Relaxed structures: Ca4RhAg3

In Ca4RhAg3, every Ca atom was replaced by Li, Sr or Ba. Each began in the structure of Ca4RhAg3, and the atoms and the lattice relaxed within its symmetry.

Ca4RhAg3 (R-3m), relaxed in PBEsol (our DFT code):
{"group": "R-3m", "cell": {"a": 5.051, "c": 24.701}, "sites": [["Ag", "3b", 0, 0, 0.5], ["Ag", "6c", 0, 0, 0.2488], ["Ca", "6c", 0, 0, 0.1193], ["Ca", "6c", 0, 0, 0.3702], ["Rh", "3a", 0, 0, 0]]}

Ca4RhAg3 (R-3m), relaxed in mBEEF (VASP):
{"group": "R-3m", "cell": {"a": 5.171, "c": 25.413}, "sites": [["Ag", "3b", 0, 0, 0.5], ["Ag", "6c", 0, 0, 0.2489], ["Ca", "6c", 0, 0, 0.1194], ["Ca", "6c", 0, 0, 0.3699], ["Rh", "3a", 0, 0, 0]]}

Ca4RhAg3 (R-3m), relaxed in HSE06 (our DFT code):
{"group": "R-3m", "cell": {"a": 5.171, "c": 25.275}, "sites": [["Ag", "3b", 0, 0, 0.5], ["Ag", "6c", 0, 0, 0.2479], ["Ca", "6c", 0, 0, 0.1184], ["Ca", "6c", 0, 0, 0.3694], ["Rh", "3a", 0, 0, 0]]}

Ca4RhAg3 (R-3m), relaxed in vdW-DF-C09 (SIESTA):
{"group": "R-3m", "cell": {"a": 5.043, "c": 24.641}, "sites": [["Ag", "3b", 0, 0, 0.5], ["Ag", "6c", 0, 0, 0.2482], ["Ca", "6c", 0, 0, 0.1194], ["Ca", "6c", 0, 0, 0.3701], ["Rh", "3a", 0, 0, 0]]}

Li4RhAg3 (R-3m), relaxed in PBEsol (our DFT code):
{"group": "R-3m", "cell": {"a": 4.283, "c": 20.905}, "sites": [["Ag", "3b", 0, 0, 0.5], ["Ag", "6c", 0, 0, 0.252], ["Li", "6c", 0, 0, 0.1215], ["Li", "6c", 0, 0, 0.3729], ["Rh", "3a", 0, 0, 0]]}

Li4RhAg3 (R-3m), relaxed in mBEEF (VASP):
{"group": "R-3m", "cell": {"a": 4.297, "c": 20.952}, "sites": [["Ag", "3b", 0, 0, 0.5], ["Ag", "6c", 0, 0, 0.2521], ["Li", "6c", 0, 0, 0.1196], ["Li", "6c", 0, 0, 0.3729], ["Rh", "3a", 0, 0, 0]]}

Li4RhAg3 (R-3m), relaxed in HSE06 (our DFT code):
{"group": "R-3m", "cell": {"a": 4.348, "c": 21.294}, "sites": [["Ag", "3b", 0, 0, 0.5], ["Ag", "6c", 0, 0, 0.2518], ["Li", "6c", 0, 0, 0.1194], ["Li", "6c", 0, 0, 0.3714], ["Rh", "3a", 0, 0, 0]]}

Li4RhAg3 (R-3m), relaxed in vdW-DF-C09 (SIESTA):
{"group": "R-3m", "cell": {"a": 4.305, "c": 20.987}, "sites": [["Ag", "3b", 0, 0, 0.5], ["Ag", "6c", 0, 0, 0.2522], ["Li", "6c", 0, 0, 0.122], ["Li", "6c", 0, 0, 0.3731], ["Rh", "3a", 0, 0, 0]]}

Sr4RhAg3 (R-3m), relaxed in PBEsol (our DFT code):
{"group": "R-3m", "cell": {"a": 5.327, "c": 25.975}, "sites": [["Ag", "3b", 0, 0, 0.5], ["Ag", "6c", 0, 0, 0.248], ["Rh", "3a", 0, 0, 0], ["Sr", "6c", 0, 0, 0.119], ["Sr", "6c", 0, 0, 0.3699]]}

Sr4RhAg3 (R-3m), relaxed in mBEEF (VASP):
{"group": "R-3m", "cell": {"a": 5.465, "c": 26.688}, "sites": [["Ag", "3b", 0, 0, 0.5], ["Ag", "6c", 0, 0, 0.2479], ["Rh", "3a", 0, 0, 0], ["Sr", "6c", 0, 0, 0.1186], ["Sr", "6c", 0, 0, 0.3695]]}

Sr4RhAg3 (R-3m), relaxed in HSE06 (our DFT code):
{"group": "R-3m", "cell": {"a": 5.485, "c": 26.588}, "sites": [["Ag", "3b", 0, 0, 0.5], ["Ag", "6c", 0, 0, 0.2463], ["Rh", "3a", 0, 0, 0], ["Sr", "6c", 0, 0, 0.1173], ["Sr", "6c", 0, 0, 0.3686]]}

Sr4RhAg3 (R-3m), relaxed in vdW-DF-C09 (SIESTA):
{"group": "R-3m", "cell": {"a": 5.309, "c": 25.861}, "sites": [["Ag", "3b", 0, 0, 0.5], ["Ag", "6c", 0, 0, 0.2475], ["Rh", "3a", 0, 0, 0], ["Sr", "6c", 0, 0, 0.1194], ["Sr", "6c", 0, 0, 0.3701]]}

Ba4RhAg3 (R-3m), relaxed in PBEsol (our DFT code):
{"group": "R-3m", "cell": {"a": 5.555, "c": 26.694}, "sites": [["Ag", "3b", 0, 0, 0.5], ["Ag", "6c", 0, 0, 0.2455], ["Ba", "6c", 0, 0, 0.117], ["Ba", "6c", 0, 0, 0.3688], ["Rh", "3a", 0, 0, 0]]}

Ba4RhAg3 (R-3m), relaxed in mBEEF (VASP):
{"group": "R-3m", "cell": {"a": 5.745, "c": 27.412}, "sites": [["Ag", "3b", 0, 0, 0.5], ["Ag", "6c", 0, 0, 0.2453], ["Ba", "6c", 0, 0, 0.1156], ["Ba", "6c", 0, 0, 0.3681], ["Rh", "3a", 0, 0, 0]]}

Ba4RhAg3 (R-3m), relaxed in HSE06 (our DFT code):
{"group": "R-3m", "cell": {"a": 5.743, "c": 27.396}, "sites": [["Ag", "3b", 0, 0, 0.5], ["Ag", "6c", 0, 0, 0.245], ["Ba", "6c", 0, 0, 0.1151], ["Ba", "6c", 0, 0, 0.368], ["Rh", "3a", 0, 0, 0]]}

Ba4RhAg3 (R-3m), relaxed in vdW-DF-C09 (SIESTA):
{"group": "R-3m", "cell": {"a": 5.536, "c": 26.76}, "sites": [["Ag", "3b", 0, 0, 0.5], ["Ag", "6c", 0, 0, 0.2459], ["Ba", "6c", 0, 0, 0.1183], ["Ba", "6c", 0, 0, 0.3695], ["Rh", "3a", 0, 0, 0]]}

Sr4RhAg3 (R-3m), held on the lattice of Ca4RhAg3, relaxed in r2SCAN (our DFT code):
{"group": "R-3m", "cell": {"a": 5.11, "c": 24.988}, "sites": [["Ag", "3b", 0, 0, 0.5], ["Ag", "6c", 0, 0, 0.2482], ["Rh", "3a", 0, 0, 0], ["Sr", "6c", 0, 0, 0.1204], ["Sr", "6c", 0, 0, 0.371]]}

Sr4RhAg3 (R-3m), held on the lattice of Ca4RhAg3, relaxed in PBEsol (our DFT code):
{"group": "R-3m", "cell": {"a": 5.051, "c": 24.701}, "sites": [["Ag", "3b", 0, 0, 0.5], ["Ag", "6c", 0, 0, 0.2484], ["Rh", "3a", 0, 0, 0], ["Sr", "6c", 0, 0, 0.1206], ["Sr", "6c", 0, 0, 0.3712]]}

Sr4RhAg3 (R-3m), held on the lattice of Ca4RhAg3, relaxed in mBEEF (VASP):
{"group": "R-3m", "cell": {"a": 5.171, "c": 25.419}, "sites": [["Ag", "3b", 0, 0, 0.5], ["Ag", "6c", 0, 0, 0.2484], ["Rh", "3a", 0, 0, 0], ["Sr", "6c", 0, 0, 0.1204], ["Sr", "6c", 0, 0, 0.3708]]}

Sr4RhAg3 (R-3m), held on the lattice of Ca4RhAg3, relaxed in HSE06 (our DFT code):
{"group": "R-3m", "cell": {"a": 5.171, "c": 25.274}, "sites": [["Ag", "3b", 0, 0, 0.5], ["Ag", "6c", 0, 0, 0.248], ["Rh", "3a", 0, 0, 0], ["Sr", "6c", 0, 0, 0.1198], ["Sr", "6c", 0, 0, 0.3706]]}

Sr4RhAg3 (R-3m), held on the lattice of Ca4RhAg3, relaxed in vdW-DF-C09 (SIESTA):
{"group": "R-3m", "cell": {"a": 5.043, "c": 24.639}, "sites": [["Ag", "3b", 0, 0, 0.5], ["Ag", "6c", 0, 0, 0.2479], ["Rh", "3a", 0, 0, 0], ["Sr", "6c", 0, 0, 0.1204], ["Sr", "6c", 0, 0, 0.3709]]}
